Computed properties of FeBi2SnO6 (Cm)

This crystal was derived from MnBi2SnO6 (Cm; itself made from BiFeO3 by substitution) by replacing Mn by Fe.

We optimised the atoms and lattice with plane-wave PBE, keeping the symmetry. For comparison we relaxed it with the machine-learned potential SevenNet-0.

Computing times, on virtual CPUs of a shared Intel Xeon (Granite Rapids) server
Method | k-points | One run
PBE | 7×7×3 | 2.4 min on 2 CPUs
r2SCAN | 7×7×3 | 4.4 min on 1 CPU
HSE06 | 4×4×2 | 6.4 min on 4 CPUs
SevenNet-0 | n/a | under 1 s on 1 CPU
One run is the wall time to compute the 10-atom cell from scratch, at fixed geometry with those k-points, plus any analysis of its bands, orbitals and charges, which differs between methods.

A machine-learned potential finds that this structure, once disturbed, distorts and gains at least 41 meV per atom. The density of states is a broadened average over interpolated bands, and can be 20% or more from the value at the Fermi level itself. PBE often misses the gap of magnetic compounds like this one. Bulk FeBi2SnO6 was computed with parallel spins. At its relaxed geometry under PBE, the lower of two antiparallel starts ends about 70 meV per magnetic atom lower, so the moment, gap and stability given are not the ground state's.

data_FeBi2SnO6
_symmetry_space_group_name_H-M 'Cm'
_symmetry_Int_Tables_number 8
_cell_length_a 6.084
_cell_length_b 5.918
_cell_length_c 8.36
_cell_angle_alpha 90
_cell_angle_beta 91.67
_cell_angle_gamma 90
loop_
_atom_site_label
_atom_site_fract_x
_atom_site_fract_y
_atom_site_fract_z
O1 0.3394 0.2277 0.471
O2 0.0989 0 0.2143
O3 0.3428 0.231 0.9358
O4 0.1033 0 0.7176
Fe1 0.0177 0 0.4866
Sn1 0.0571 0 0.9696
Bi1 0.4458 0 0.2901
Bi2 0.4583 0 0.7355

Property | Method and value
Formation energy (eV/atom) | PBE gives −1.173
Spin moment per atom (μB) | PBE gives 0.40
Volume per atom (Å³) | PBE gives 15.04, SevenNet-0 gives 14.77
Density of states at E_F (states/eV per atom) | PBE gives 0.18

It has no band gap in PBE, and the states at the Fermi level are mainly Fe d.

At 0 K, SevenNet-0 finds it unstable, with imaginary vibration at the zone centre (down to 65i cm⁻¹).